Relaxed structures: Rh3Ni3Cu2Al8

One point defect at a time was put into Rh3Ni3Cu2Al8: Rh-on-Al antisite (14-fold site); Ni-on-Cu antisite; Cu-on-Rh antisite (site 1 of 3). The perfect cell has 32 atoms. Its lattice was held, and the atoms relaxed.

A neutral Rh-on-Al antisite (14-fold site) in Rh3Ni3Cu2Al8 (P4/mmm), 32-atom cell, relaxed in r2SCAN:
32
Lattice="4.1534 4.1534 0 4.1534 -4.1534 0 0 -4.1534 -11.7082" pbc="T T T"
Rh 4.153 -4.135 -11.668
Rh 2.085 -2.077 -11.666
Rh 6.221 -2.077 -11.666
Rh 4.153 -0.019 -11.668
Al 4.153 -6.23 -10.21
Al 2.077 -4.153 -10.191
Al 6.23 -4.153 -10.191
Al 4.153 -2.077 -10.187
Cu 4.153 -4.157 -8.739
Ni 2.076 -2.077 -8.736
Ni 6.231 -2.077 -8.736
Cu 4.153 0.003 -8.739
Al 4.153 -6.23 -7.321
Al 2.077 -4.153 -7.312
Al 6.23 -4.153 -7.312
Al 4.153 -2.077 -7.31
Ni 2.063 -2.077 -5.862
Ni 6.244 -2.077 -5.862
Rh 4.153 -4.182 -5.848
Rh 4.153 0.029 -5.848
Al 4.153 -2.077 -4.472
Al 2.077 0 -4.397
Al 6.23 0 -4.397
Al 4.153 2.077 -4.281
Cu 4.153 -4.003 -2.982
Ni 2.238 -2.077 -2.979
Ni 6.069 -2.077 -2.979
Cu 4.153 -0.151 -2.982
Rh 4.153 2.077 -1.775
Al 2.077 0 -1.512
Al 6.23 0 -1.512
Al 4.153 -2.077 -1.412

A neutral Rh-on-Al antisite (14-fold site) in Rh3Ni3Cu2Al8 (P4/mmm), 32-atom cell, relaxed in PBEsol:
32
Lattice="4.1463 4.1463 0 4.1463 -4.1463 0 0 -4.1463 -11.7045" pbc="T T T"
Rh 4.146 -4.124 -11.665
Rh 2.086 -2.073 -11.665
Rh 6.207 -2.073 -11.665
Rh 4.146 -0.022 -11.665
Al 4.146 -6.22 -10.207
Al 2.073 -4.146 -10.189
Al 6.22 -4.146 -10.189
Al 4.146 -2.073 -10.186
Cu 4.146 -4.149 -8.735
Ni 2.072 -2.073 -8.736
Ni 6.221 -2.073 -8.736
Cu 4.146 0.003 -8.735
Al 4.146 -6.22 -7.319
Al 2.073 -4.146 -7.309
Al 6.22 -4.146 -7.309
Al 4.146 -2.073 -7.307
Ni 2.057 -2.073 -5.861
Ni 6.236 -2.073 -5.861
Rh 4.146 -4.177 -5.847
Rh 4.146 0.031 -5.847
Al 4.146 -2.073 -4.475
Al 2.073 0 -4.395
Al 6.22 0 -4.395
Al 4.146 2.073 -4.272
Cu 4.146 -3.993 -2.981
Ni 2.24 -2.073 -2.974
Ni 6.052 -2.073 -2.974
Cu 4.146 -0.153 -2.981
Rh 4.146 2.073 -1.77
Al 2.073 0 -1.513
Al 6.22 0 -1.513
Al 4.146 -2.073 -1.407

A neutral Ni-on-Cu antisite in Rh3Ni3Cu2Al8 (P4/mmm), 32-atom cell, relaxed in r2SCAN:
{"group": "I4mm", "cell": {"a": 5.874, "c": 23.416}, "sites": [["Al", "8c", 0.2468, 0.2468, 0.8134], ["Al", "8c", 0.2468, 0.2468, 0.9344], ["Al", "8c", 0.2489, 0.2489, 0.5643], ["Al", "8c", 0.249, 0.249, 0.1878], ["Cu", "2a", 0, 0, 0.1258], ["Cu", "2a", 0, 0, 0.3737], ["Cu", "2a", 0, 0, 0.627], ["Ni", "2a", 0, 0, 0.874], ["Ni", "4b", 0, 0.5, 0.1255], ["Ni", "4b", 0, 0.5, 0.2505], ["Ni", "4b", 0, 0.5, 0.3743], ["Rh", "2a", 0, 0, 0.2517], ["Rh", "2a", 0, 0, 0.4982], ["Rh", "2a", 0, 0, 0.75], ["Rh", "2a", 0, 0, 0.9999], ["Rh", "4b", 0, 0.5, 0.4995]]}

A neutral Ni-on-Cu antisite in Rh3Ni3Cu2Al8 (P4/mmm), 32-atom cell, relaxed in PBEsol:
{"group": "I4mm", "cell": {"a": 5.864, "c": 23.409}, "sites": [["Al", "8c", 0.2468, 0.2468, 0.8134], ["Al", "8c", 0.2468, 0.2468, 0.9345], ["Al", "8c", 0.2488, 0.2488, 0.5643], ["Al", "8c", 0.2489, 0.2489, 0.1878], ["Cu", "2a", 0, 0, 0.1258], ["Cu", "2a", 0, 0, 0.3736], ["Cu", "2a", 0, 0, 0.6271], ["Ni", "2a", 0, 0, 0.8739], ["Ni", "4b", 0, 0.5, 0.1254], ["Ni", "4b", 0, 0.5, 0.2504], ["Ni", "4b", 0, 0.5, 0.3744], ["Rh", "2a", 0, 0, 0.0001], ["Rh", "2a", 0, 0, 0.2518], ["Rh", "2a", 0, 0, 0.4981], ["Rh", "2a", 0, 0, 0.7499], ["Rh", "4b", 0, 0.5, 0.4996]]}

A neutral Cu-on-Rh antisite (site 1 of 3) in Rh3Ni3Cu2Al8 (P4/mmm), 32-atom cell, relaxed in r2SCAN:
{"group": "I4/mmm", "cell": {"a": 5.874, "c": 23.416}, "sites": [["Al", "16m", 0.2493, 0.2493, 0.438], ["Al", "16m", 0.25, 0.25, 0.1851], ["Cu", "2b", 0, 0, 0.5], ["Cu", "4e", 0, 0, 0.1236], ["Cu", "4e", 0, 0, 0.3767], ["Ni", "4c", 0, 0.5, 0], ["Ni", "8g", 0, 0.5, 0.1237], ["Rh", "2a", 0, 0, 0], ["Rh", "4d", 0, 0.5, 0.25], ["Rh", "4e", 0, 0, 0.2501]]}

A neutral Cu-on-Rh antisite (site 1 of 3) in Rh3Ni3Cu2Al8 (P4/mmm), 32-atom cell, relaxed in PBEsol:
{"group": "I4/mmm", "cell": {"a": 5.864, "c": 23.409}, "sites": [["Al", "16m", 0.2493, 0.2493, 0.4379], ["Al", "16m", 0.2498, 0.2498, 0.1852], ["Cu", "2b", 0, 0, 0.5], ["Cu", "4e", 0, 0, 0.1235], ["Cu", "4e", 0, 0, 0.3766], ["Ni", "4c", 0, 0.5, 0], ["Ni", "8g", 0, 0.5, 0.1237], ["Rh", "2a", 0, 0, 0], ["Rh", "4d", 0, 0.5, 0.25], ["Rh", "4e", 0, 0, 0.2502]]}
